Crystal record: Cs2KMnF7 (P4/mbm)

The starting structure is that of Cs3TiF7 (P4/mbm), with Ti replaced by Mn, and the Cs on one of its sites replaced by K.

VASP relaxed the atoms and the lattice in PBE+U, with PBE PAW potentials (F, K_sv, Mn_pv, Cs_sv), a 520 eV cutoff, Gaussian smearing of 0.05 eV, U = 3.9 eV on Mn d and 3×3×4 k-points along the computed cell's own vectors. r2SCAN was run once at that geometry, with no U, from the same starting spins. The spins are collinear and spin–orbit coupling is left out, so no moment has an orbital part. An atom's moment is the part within a sphere round it, so the atoms' moments needn't add up to the cell's. In a test, such moments on V to Ni lay typically 0.2 to 0.4 μB from measured ordered moments. In a test, a search of spin orders like the one below ended with antiparallel spins for three in four known antiferromagnets, and with parallel ones for seven in eight ferromagnets.

Computing times, on virtual CPUs of a shared server
Method | k-points | Work | Runs | Total CPU time
PBE+U (VASP) | 3×3×4 | 1 cell of 22 atoms, relaxed | 3 | 89 min
r2SCAN (VASP) | 3×3×4 | 1 cell of 22 atoms, fixed geometry | 1 | 94 min
A total includes any relaxation, mostly from another method's geometry, and further runs for band edges, spin states, other properties or references, whose cells and meshes can differ.

A machine-learned potential finds that the relaxed structure, once disturbed, distorts and gains about 19 meV per atom or more. The PBE+U formation energy is against the pure elements, each relaxed by the same method but with no U on Mn. It includes the fitted corrections of Wang et al. (2021) that the Materials Project uses: −0.462 eV for each F and −1.668 eV for each Mn. In a test on known compounds, such values lay typically 0.05 eV per atom from measured enthalpies, and over 0.18 in one case of ten. It doesn't show whether the crystal is stable against other compounds.

The crystal is tetragonal (P4/mbm). Its 22-atom cell in POSCAR format:
Cs2KMnF7
1.0
8.3979 0 0
0 8.3979 0
0 0 6.2866
F K Mn Cs
14 2 2 4
Direct
0.3909 0.8909 0.7911
0.6091 0.1091 0.7911
0.1091 0.3909 0.7911
0.8909 0.6091 0.7911
0.3909 0.8909 0.2089
0.8909 0.6091 0.2089
0.1091 0.3909 0.2089
0.6091 0.1091 0.2089
0 0 0.5
0.5 0.5 0.5
0.8443 0.3443 0
0.3443 0.1557 0
0.6557 0.8443 0
0.1557 0.6557 0
0.5 0.5 0
0 0 0
0 0.5 0
0.5 0 0
0.1925 0.6925 0.5
0.6925 0.8075 0.5
0.3075 0.1925 0.5
0.8075 0.3075 0.5

Spin moments in μB, in the same order of atoms:
PBE+U: 0.00 0.00 0.00 0.00 0.00 0.00 0.00 0.00 0.00 0.00 −0.01 −0.01 −0.01 −0.01 0.00 0.00 2.97 2.97 0.00 0.00 0.00 0.00
r2SCAN: 0.02 0.02 0.02 0.02 0.02 0.02 0.02 0.02 0.00 0.00 0.02 0.02 0.02 0.02 0.00 0.00 2.82 2.82 0.00 0.00 0.00 0.00

Property | Method and value
Net spin moment of the 22-atom cell | PBE+U gives 6.00 μB, r2SCAN gives 6.00 μB
Formation energy | PBE+U gives −2.890 eV/atom
Volume | PBE+U gives 20.15 Å³ per atom

In PBE+U the state given has parallel spins, and a gap at the computed k-points. Its spins started with sizes of 5 μB on Mn. The crystal was first relaxed from a start with parallel spins, and one other pattern of signs was then tried at that geometry. The first state is the one given. The other had antiparallel spins that cancel, and lay within 1 meV per atom of Mn of it, above or below. So small a difference leaves the true order open. The relaxation kept the symmetry of the atoms and their starting spins. Any distortions of under 0.02 Å were then averaged out.